La2YNi (Pnma)

The starting structure is a calculated one from the Alexandria database (agm005745038).

Structure relaxed by PBEsol in our DFT code. Relaxed separately: the machine-learned potential MACE-MPA-0.

Computing times, on virtual CPUs of a shared AMD EPYC server
Method | k-points | One run
PBEsol (our DFT code) | 4×3×4 | 40 s on 2 CPUs
r2SCAN (VASP) | 4×3×4 | not given
HISS (our DFT code) | 3×2×3 | 82 s on 2 CPUs
HSE06 (our DFT code) | 3×2×3 | 81 s on 2 CPUs
MACE-MPA-0 | n/a | under 1 s on 1 CPU
One run is the wall time to compute the 16-atom cell from scratch, at fixed geometry with those k-points, plus any analysis of its bands, orbitals and charges, which differs between methods. Semilocal runs correct the energies, forces and stresses of HISS (our DFT code) and HSE06 (our DFT code) for a coarse k-mesh, and a single run's time leaves them out.

The properties listed below are for a state with no moment on Ni.

{"space_group": "Pnma (No. 62)", "abc_angstrom": [6.932, 10.03, 6.288], "angles": [90, 90, 90], "sites": [["Ni", "4c", 0.3815, 0.25, 0.4289], ["Y", "4c", 0.0336, 0.25, 0.6578], ["La", "8d", 0.1719, 0.0666, 0.1747]]}

Formation energy (eV/atom): PBEsol gives −0.170, MACE-MPA-0 gives −0.200
Volume per atom (Å³): PBEsol gives 27.33, MACE-MPA-0 gives 28.88
Bulk modulus (GPa): PBEsol gives 42, MACE-MPA-0 gives 35
Shear modulus (GPa): PBEsol gives 16, MACE-MPA-0 gives 17
Debye temperature from elasticity (K): PBEsol gives 175, MACE-MPA-0 gives 183
Highest TO phonon at Γ (cm⁻¹): PBEsol gives 152, MACE-MPA-0 gives 142

It has no band gap in PBEsol. It has none in HISS or HSE06 either.

At 0 K, PBEsol finds no imaginary vibration at the zone centre.